Monoclinic SbAlPAs from first principles

This crystal was modelled from InAlPAs (Cc; itself made from InAs by substitution) by replacing In by Sb.

How was it computed?
The geometry is from PBEsol (VASP, 450 eV cutoff) under symmetry constraints. Values from the machine-learned potential PET-OMat-S follow a separate relaxation.

Computing times, on virtual CPUs of a shared server
Method | k-points | One run
PBEsol (VASP) | 5×5×4 | 89 s on 1 CPU
PET-OMat-S | n/a | under 1 s on 1 CPU
One run is the wall time to compute the 8-atom cell from scratch, at fixed geometry with those k-points, plus any analysis of its bands, orbitals and charges, which differs between methods.

The cell's proportions changed by 67% as it relaxed. The formation energy's elemental references include orthorhombic P.

Where are the atoms?
data_SbAlPAs
_symmetry_space_group_name_H-M 'Cc'
_symmetry_Int_Tables_number 9
_cell_length_a 8.707
_cell_length_b 7.808
_cell_length_c 6.722
_cell_angle_alpha 90
_cell_angle_beta 129.93
_cell_angle_gamma 90
loop_
_atom_site_label
_atom_site_fract_x
_atom_site_fract_y
_atom_site_fract_z
Al1 0.0123 0.3809 0.2384
P1 0.3659 0.1194 0.285
As1 0.3236 0.63 0.2148
Sb1 0.0482 0.1315 0.7618

Al has 2 As at 2.50 to 2.54 and 2 P at 2.39 to 2.43 Å; Sb has 2 As at 2.70 to 2.85 and 2 P at 2.58 to 2.75 Å.

What is known of its stability?
At 0 K, PET-OMat-S finds it unstable against strain.

What does the calculation predict?
Property | PBEsol | PET-OMat-S
Formation energy (eV/atom) | −0.078 | −0.099
Volume per atom (Å³) | 21.90 | 24.22

It has no band gap in PBEsol.